Crystal record: LiCaP (P4/nmm)

The starting structure is a calculated one from the Alexandria database (agm003607676).

Structure relaxed by r2SCAN in the program VASP. Also run on that structure: the hybrid HSE06 (Quantum ESPRESSO).

Computing times, on virtual CPUs of a shared AMD EPYC server
Method | k-points | One run
r2SCAN (VASP) | 6×6×4 | not given
rSCAN (Quantum ESPRESSO) | 6×6×4 | 3.4 min on 2 CPUs
HSE06 (Quantum ESPRESSO) | 4×4×2 | 2.3 min on 16 CPUs
r2SCAN0 (VASP) | 4×4×2 | not given
One run is the wall time to compute the 6-atom cell from scratch, at fixed geometry with those k-points, plus any analysis of its bands, orbitals and charges, which differs between methods.

The formation energy's elemental references include orthorhombic P. For the thermal conductivity, force constants were fitted to randomly displaced supercells, with k-meshes of their own, for the phonons' Boltzmann equation with three-phonon, four-phonon and isotope scattering. The crystal is perfect, ordered and at its 0 K volume, and conduction and scattering by electrons are left out. With r2SCAN or PBEsol, half of about 90 measured crystals came within a fifth and nine in ten within a factor of 2, not counting the softest and most anharmonic, for which no value is given. Where no program gave Born charges under r2SCAN, PBEsol's were used, which in eleven tests changed a value by up to 4%. A learned potential lacks long-range dipole forces, and is typically 10 to 25% from DFT.

The crystal is tetragonal (P4/nmm). Its primitive cell in JSON:
{"lattice_angstrom": [[4.145, 0.0, 0.0], [0.0, 4.145, 0.0], [0.0, 0.0, 6.6884]], "species": ["Li", "Li", "P", "P", "Ca", "Ca"], "fractional": [[0.0, 0.0, 0.0], [0.5, 0.5, 0.0], [0.5, 0.0, 0.7702], [0.0, 0.5, 0.2298], [0.5, 0.0, 0.3302], [0.0, 0.5, 0.6698]]}

Method | Band gap (eV) | Formation energy (eV/atom) | Volume per atom (Å³) | Mean lattice thermal conductivity at 300 K (W/(m K))
r2SCAN | 1.41 | −1.186 | 19.15 | 7.01
HSE06 | 1.83 | n/a | n/a | n/a

In r2SCAN the gap is nearly direct; the valence edge is mainly P p; the conduction edge is mainly Ca d. r2SCAN0 typically makes a semiconductor's gap 0.7 eV too wide. The hybrid r2SCAN0 in the program VASP disagrees on the band gap, giving 2.69 eV. LDA in the program Quantum ESPRESSO disagrees on the band gap, giving 0.94 eV.

At 0 K, PBEsol in the program VASP finds no imaginary vibration at the zone centre.